Relaxed structures: PbBiVO5

One point defect at a time was put into PbBiVO5: V vacancy; V interstitial. The perfect cell has 32 atoms. Its lattice was held, and the atoms relaxed.

PbBiVO5 (P-1), relaxed in HSE06:
{"group": "P-1", "cell": {"a": 6.124, "b": 7.186, "c": 7.204, "alpha": 103.42, "beta": 111.68, "gamma": 101.83}, "sites": [["Bi", "2i", 0.3976, 0.7463, 0.9604], ["O", "2i", 0.0189, 0.2186, 0.6083], ["O", "2i", 0.0365, 0.4097, 0.2277], ["O", "2i", 0.2624, 0.9876, 0.9341], ["O", "2i", 0.3626, 0.7838, 0.2843], ["O", "2i", 0.3836, 0.6794, 0.6299], ["Pb", "2i", 0.1467, 0.1177, 0.3308], ["V", "2i", 0.1891, 0.6606, 0.3817]]}

PbBiVO5 (P-1), relaxed in PBEsol:
{"group": "P-1", "cell": {"a": 5.747, "b": 7.132, "c": 7.178, "alpha": 105.89, "beta": 112.42, "gamma": 97.9}, "sites": [["Bi", "2i", 0.4167, 0.745, 0.971], ["O", "2i", 0.0437, 0.3981, 0.1981], ["O", "2i", 0.0889, 0.2443, 0.6655], ["O", "2i", 0.2574, 0.9995, 0.9748], ["O", "2i", 0.3525, 0.6853, 0.6219], ["O", "2i", 0.3654, 0.7921, 0.2885], ["Pb", "2i", 0.1815, 0.1129, 0.316], ["V", "2i", 0.1619, 0.6527, 0.3575]]}

PbBiVO5 (P-1), relaxed in r2SCAN:
{"group": "P-1", "cell": {"a": 5.809, "b": 7.141, "c": 7.199, "alpha": 106.18, "beta": 111.42, "gamma": 98.65}, "sites": [["Bi", "2i", 0.4111, 0.744, 0.9653], ["O", "2i", 0.0438, 0.3988, 0.1985], ["O", "2i", 0.0711, 0.2384, 0.654], ["O", "2i", 0.2588, 0.9969, 0.969], ["O", "2i", 0.3558, 0.6825, 0.62], ["O", "2i", 0.3695, 0.7915, 0.2873], ["Pb", "2i", 0.1726, 0.1119, 0.3165], ["V", "2i", 0.1697, 0.6537, 0.36]]}

A neutral V vacancy in PbBiVO5 (P-1), 32-atom cell, spin-polarized, relaxed in HSE06:
31
Lattice="-3.3401 2.4633 -6.2904 4.888 6.8702 0.1209 4.0118 -4.8257 -6.3344" pbc="T T T"
Pb 0.854 -2.086 -11.105
O 2.932 -1.3 -10.372
V 5.385 1.5 -9.957
O 3.735 1.869 -9.732
O 4.6 4.873 -9.097
V 3.019 5.405 -8.794
V 3.624 -1.654 -8.723
O 6.139 1.11 -8.562
O 2.839 -3.038 -8.154
O 0.76 1.002 -8.107
O 2.055 4.117 -8.099
Pb 2.49 2.021 -7.973
O 2.999 6.687 -7.685
O 3.386 -0.386 -7.636
O 4.081 2.188 -6.644
O -1.654 2.473 -6.519
Bi -0.361 0.708 -6.315
Bi 5.269 0.505 -6.235
Bi 6.562 3.937 -5.975
Bi -0.078 4.12 -5.919
O 7.036 1.919 -5.813
O 1.106 2.427 -5.844
O 3.608 -2.693 -5.362
O 1.484 5.005 -4.673
O 4.299 0.475 -4.378
O 2.268 7.65 -4.38
O 0.988 0.221 -4.065
Pb 2.521 1.698 -4.115
O 5.659 3.572 -3.89
O 1.232 2.849 -2.443
Pb 4.936 6.346 -2.124

A neutral V vacancy in PbBiVO5 (P-1), 32-atom cell, spin-polarized, relaxed in PBEsol:
31
Lattice="-3.0106 2.4147 -6.1804 4.8011 7.0419 0.0324 3.6826 -4.6818 -6.2356" pbc="T T T"
Pb 0.833 -1.956 -10.804
O 2.903 -1.112 -10.152
O 3.745 1.949 -9.795
O 4.379 4.994 -8.903
V 2.786 5.567 -8.638
V 3.452 -1.474 -8.506
O 0.638 1.153 -8.151
Pb 2.419 2.145 -8.059
O 2.534 -2.81 -7.978
O 1.746 4.29 -7.907
O 3.22 -0.134 -7.464
O 2.799 6.85 -7.544
O 4.072 2.393 -6.69
O -1.46 2.541 -6.361
Bi 5.195 0.636 -6.225
Bi -0.194 0.72 -6.175
Bi 6.047 4.145 -5.965
Bi 0.169 4.234 -6.021
O 1.274 2.454 -5.873
O 6.795 2.162 -5.837
O 3.125 -2.503 -5.114
O 1.89 5.045 -4.861
O 4.399 0.673 -4.26
O 2.605 7.746 -4.336
O 1.017 0.352 -4.158
Pb 2.587 1.851 -4.069
O 5.116 3.769 -3.882
V 1.732 6.319 -3.74
O 2.442 5.847 -2.307
O 1.41 2.791 -2.201
Pb 4.877 6.685 -2.165

A neutral V vacancy in PbBiVO5 (P-1), 32-atom cell, spin-polarized, relaxed in r2SCAN:
31
Lattice="-3.1115 2.4657 -6.2661 4.8102 7.009 0.036 3.6954 -4.6672 -6.2238" pbc="T T T"
Pb 0.764 -1.893 -10.894
O 2.827 -1.081 -10.197
O 3.673 1.993 -9.802
O 4.347 5.033 -8.987
V 2.749 5.578 -8.7
V 3.385 -1.449 -8.546
O 0.592 1.227 -8.21
O 2.501 -2.8 -8.006
Pb 2.399 2.141 -8.032
O 1.741 4.28 -7.974
O 2.752 6.845 -7.587
O 3.148 -0.121 -7.488
O 4.047 2.396 -6.715
O -1.52 2.558 -6.436
Bi -0.272 0.75 -6.265
Bi 5.188 0.662 -6.25
Bi 0.115 4.24 -6.055
O 1.21 2.469 -5.89
Bi 6.097 4.176 -5.927
O 6.78 2.181 -5.809
O 3.188 -2.492 -5.136
O 1.804 5.065 -4.889
O 2.498 7.772 -4.422
O 4.353 0.677 -4.328
O 0.971 0.333 -4.175
Pb 2.536 1.821 -4.091
O 5.177 3.765 -3.84
V 1.648 6.355 -3.783
O 2.393 5.908 -2.368
O 1.326 2.823 -2.272
Pb 4.869 6.631 -2.198
